Relaxed structures: HfAlN

The amount of C in HfAlN was varied, by putting it in place of one N atom in cells of 24 and 12 atoms. In each cell the atoms and the lattice relaxed.

C substituting for N in HfAlN (Pmn21), 12.5% C, relaxed in PBEsol (Quantum ESPRESSO):
24
Lattice="0 5.1022 5.0314 0 -5.0408 4.9666 6.1539 0.0307 4.999" pbc="T T T"
C 1.538 0.846 2.528
Hf 1.538 -1.964 3.673
Al 3.102 0.672 3.775
N 3.091 -0.811 5.018
Hf 0.008 -2.947 6.215
Hf 3.069 -2.947 6.215
Hf 3.079 2.12 6.243
Al 1.538 4.474 6.239
Al 1.538 -0.614 6.257
Al 4.628 -0.614 6.266
N 1.538 0.88 7.507
N 4.576 0.876 7.527
Hf 1.538 -2.08 8.698
Hf 4.617 -2.029 8.713
Hf 4.614 3.043 8.746
Al 0.028 0.727 8.787
Al 3.049 0.727 8.787
Al 6.129 0.703 8.774
N 3.091 -0.81 9.972
N 6.14 -0.78 10.017
N 6.14 4.261 10.005
Hf 6.152 2.151 11.242
Al 4.603 -0.583 11.265
N 4.655 0.907 12.526

C substituting for N in HfAlN (Pmn21), 25% C, relaxed in PBEsol (Quantum ESPRESSO):
12
Lattice="-3.0997 -0.0513 -5.0195 3.0997 -0.0513 -5.0195 3.0997 -5.0253 -0.0544" pbc="T T T"
N 1.55 -4.289 -7.552
Hf 1.55 -2.033 -6.358
Al 3.078 -4.425 -6.291
N 0.001 -0.91 -5.023
N 3.099 -0.91 -5.023
Hf 0.01 -3.02 -3.806
Hf 3.09 -3.02 -3.806
Al -1.55 -0.678 -3.796
Al 1.55 -0.688 -3.766
C 1.55 -4.23 -2.52
Al 3.121 -4.374 -1.272
Hf 1.55 -2.089 -1.309
